Monoclinic KNaSb2O4 from first principles

KNaSb2O4 was modelled from KSbO2 (C2/c) by replacing 50% of the K by Na in an ordered pattern.

r2SCAN: meta-GGA DFT (our DFT code), gave the structure
HSE06: hybrid DFT (VASP), at the r2SCAN geometry
PBEsol: plane-wave DFT (our DFT code), relaxed for itself
MACE-MPA-0: machine-learned potential, relaxed for itself

Computing times, on virtual CPUs of a shared AMD EPYC server
Method | k-points | One run
r2SCAN (our DFT code) | 5×5×6 | 74 s on 1 CPU
PBEsol (our DFT code) | 5×5×6 | 37 s on 1 CPU
r2SCAN+D3(BJ)-ATM (our DFT code) | 5×5×6 | 2 min on 1 CPU
TASK (VASP) | 5×5×6 | not given
HSE06 (VASP) | 3×3×3 | not given
PBE0 (our DFT code) | 3×3×3 | 50 s on 1 CPU
MACE-MPA-0 | n/a | under 1 s on 1 CPU
One run is the wall time to compute the 8-atom cell from scratch, at fixed geometry with those k-points, plus any analysis of its bands, orbitals and charges, which differs between methods.

Spin-orbit coupling is left out of the properties listed below, though the crystal holds Sb.

{"space_group": "C2 (No. 5)", "abc_angstrom": [7.533, 8.78, 5.526], "angles": [90, 127.12, 90], "sites": [["O", "4c", 0.1983, 0.4697, 0.4774], ["O", "4c", 0.3013, 0.0546, 0.0144], ["Na", "2b", 0, 0.083, 0.5], ["K", "2a", 0, 0.8499, 0], ["Sb", "2b", 0, 0.6052, 0.5], ["Sb", "2a", 0, 0.4132, 0]]}

K has 6 O at 2.59 to 3.02 Å; Na has 4 O at 2.35 to 2.41 Å; Sb has 4 O at 1.97 to 2.19 Å.

Property | Method and value
Band gap (eV) | r2SCAN gives 2.38, HSE06 gives 2.99, PBEsol gives 1.85
Formation energy (eV/atom) | r2SCAN gives −1.619, PBEsol gives −1.519, MACE-MPA-0 gives −1.647
Volume per atom (Å³) | r2SCAN gives 18.21, PBEsol gives 17.78, MACE-MPA-0 gives 19.04
Mean static permittivity | r2SCAN gives 9.0, PBEsol gives 10.0
Bulk modulus (GPa) | PBEsol gives 26, MACE-MPA-0 gives 17
Harmonic-mean electron mass (m_e) | r2SCAN gives 0.743, PBEsol gives 0.699
Harmonic-mean hole mass (m_e) | r2SCAN gives 1.51

In r2SCAN the conduction edge is mainly Sb p.

At 0 K, r2SCAN finds no imaginary vibration at the zone centre.